Relaxed structures: Mo3RuFe8

One point defect at a time was put into Mo3RuFe8: Mo-on-Fe antisite (site 2 of 4); Fe vacancy (site 4 of 4). The perfect cell has 36 atoms. Its lattice was held, and the atoms relaxed.

Mo3RuFe8 (P3m1), spin-polarized, relaxed in PBEsol:
{"group": "P3m1", "cell": {"a": 4.602, "c": 7.587}, "sites": [["Fe", "1b", "1/3", "2/3", 0.437], ["Fe", "1b", "1/3", "2/3", 0.9385], ["Fe", "3d", 0.1633, 0.3265, 0.6896], ["Fe", "3d", 0.504, 0.0079, 0.1887], ["Mo", "1a", 0, 0, 0.3693], ["Mo", "1a", 0, 0, 0.9995], ["Mo", "1c", "2/3", "1/3", 0.5138], ["Ru", "1c", "2/3", "1/3", 0.8751]]}

A neutral Mo-on-Fe antisite (site 2 of 4) in Mo3RuFe8 (P3m1), 36-atom cell, spin-polarized, relaxed in PBEsol:
{"group": "P31m", "cell": {"a": 7.972, "c": 7.587}, "sites": [["Fe", "1a", 0, 0, 0.4372], ["Fe", "2b", "1/3", "2/3", 0.437], ["Fe", "2b", "1/3", "2/3", 0.9379], ["Fe", "3c", 0, 0.1741, 0.1958], ["Fe", "3c", 0, 0.8253, 0.6814], ["Fe", "6d", 0.1628, 0.6649, 0.6893], ["Fe", "6d", 0.1633, 0.4963, 0.1895], ["Mo", "1a", 0, 0, 0.9391], ["Mo", "3c", 0, 0.3345, 0.514], ["Mo", "3c", 0, 0.6559, 0.0017], ["Mo", "3c", 0, 0.6651, 0.3683], ["Ru", "3c", 0, 0.3359, 0.874]]}

A neutral Fe vacancy (site 4 of 4) in Mo3RuFe8 (P3m1), 36-atom cell, spin-polarized, relaxed in PBEsol:
35
Lattice="0 0 -7.5866 6.9036 3.9858 0 6.9036 -3.9858 0" pbc="T T T"
Fe 5.791 -1.976 -6.154
Fe 2.308 -0.047 -6.159
Fe 6.908 -0.041 -6.154
Fe 11.501 -0.016 -6.158
Fe 3.496 2.011 -6.159
Fe 5.733 2.01 -6.151
Fe 8.065 2.005 -6.158
Fe 10.331 2.001 -6.151
Fe 8.081 -2.008 -6.149
Mo 6.899 -3.974 -4.782
Mo 4.603 0 -4.777
Mo 9.193 -0.002 -4.782
Fe 4.617 -2.639 -4.249
Fe 2.369 1.29 -4.224
Fe 6.895 1.306 -4.249
Mo 6.916 -1.336 -3.677
Mo 11.51 -1.296 -3.69
Mo 9.178 2.637 -3.69
Fe 5.821 -3.257 -2.351
Fe 9.273 -1.358 -2.358
Fe 4.478 -1.183 -2.365
Fe 1.211 0.62 -2.358
Fe 8.032 0.573 -2.351
Fe 5.565 0.699 -2.365
Fe 10.315 0.66 -2.349
Fe 6.887 2.694 -2.349
Ru 6.894 -1.323 -0.952
Ru 11.528 -1.303 -0.952
Ru 9.194 2.625 -0.952
Fe 4.609 -2.626 -0.489
Fe 2.36 1.294 -0.508
Fe 6.88 1.308 -0.489
Mo 6.91 -3.974 -0.008
Mo 4.601 0.001 -0.002
Mo 9.198 -0.011 -0.008
